Computed properties of MnNi6Cd (P4/mmm)

This crystal was built from MnNi6Zn (P4/mmm) by replacing Zn by Cd.

We optimised the atoms and lattice with plane-wave PBEsol in VASP, keeping the symmetry. For comparison we relaxed it with the machine-learned potential SevenNet-l3i5.

Computing times, on virtual CPUs of a shared Intel Xeon server
Method | k-points | One run
PBEsol (VASP) | 8×8×11 | not given
SevenNet-l3i5 | n/a | under 1 s on 1 CPU
PBEsol+DMFT (w2dynamics) | 12×8×8 | 19 min on 8 CPUs
One run is the wall time to compute the 8-atom cell from scratch, at fixed geometry with those k-points, plus any analysis of its bands, orbitals and charges, which differs between methods. DMFT's k-points and times are for primitive cells, which can have fewer atoms, and one run covers its bands and all the iterations of its loop.

The formation energy's elemental references include antiferromagnetic fcc Mn. The anisotropy is the energy with the spins across an axis, as a mean over such directions, less that with them along it. Here that axis is the crystal's main axis of symmetry. It is the spin-orbit part alone, with no dipolar or shape energy, for a perfectly ordered crystal at 0 K, from the magnetic force theorem on a finer k-mesh than the one listed (in the first method, 13×13×18). In tests on 17 metals, PBEsol gave the measured sign for 16, but came within a factor of two for only 10. Bulk MnNi6Cd was computed with parallel spins. At its relaxed geometry under PBEsol, the lower of two antiparallel starts ends within 15 meV per magnetic atom, so the true order is left open.

The crystal is tetragonal (P4/mmm). Its primitive cell in JSON:
{"lattice_angstrom": [[5.1305, 0.0, 0.0], [0.0, 5.1305, 0.0], [0.0, 0.0, 3.5205]], "species": ["Mn", "Ni", "Ni", "Ni", "Ni", "Ni", "Ni", "Cd"], "fractional": [[0.0, 0.0, 0.0], [0.0, 0.5, 0.0], [0.5, 0.0, 0.0], [0.2376, 0.2376, 0.5], [0.7624, 0.7624, 0.5], [0.7624, 0.2376, 0.5], [0.2376, 0.7624, 0.5], [0.5, 0.5, 0.0]]}

At 0 K, SevenNet-l3i5 finds no imaginary vibration in a supercell of 64 atoms. In PBEsol it is unstable against its elements.

Method | Formation energy (eV/atom) | Spin moment per atom (μB) | Volume per atom (Å³) | Magnetocrystalline anisotropy (positive for an easy axis), in meV/atom
PBEsol | 0.026 | 0.68 | 11.58 | 0.032
SevenNet-l3i5 | 0.016 | n/a | 11.90 | n/a

It has no band gap in PBEsol, and the states at the Fermi level are mainly Ni d. Dynamical mean-field theory (PBEsol+DMFT in w2dynamics; U = 6 eV and J = 0.76 eV on Mn d; U = 8.5 eV and J = 0.93 eV on Ni d) describes the paramagnet at 600 K. Such results depend on U and J. The paramagnet is a metal whose carriers scatter off the localised d electrons of Mn, so no mass enhancement is given. It has unscreened d moments of up to 3.3 μB.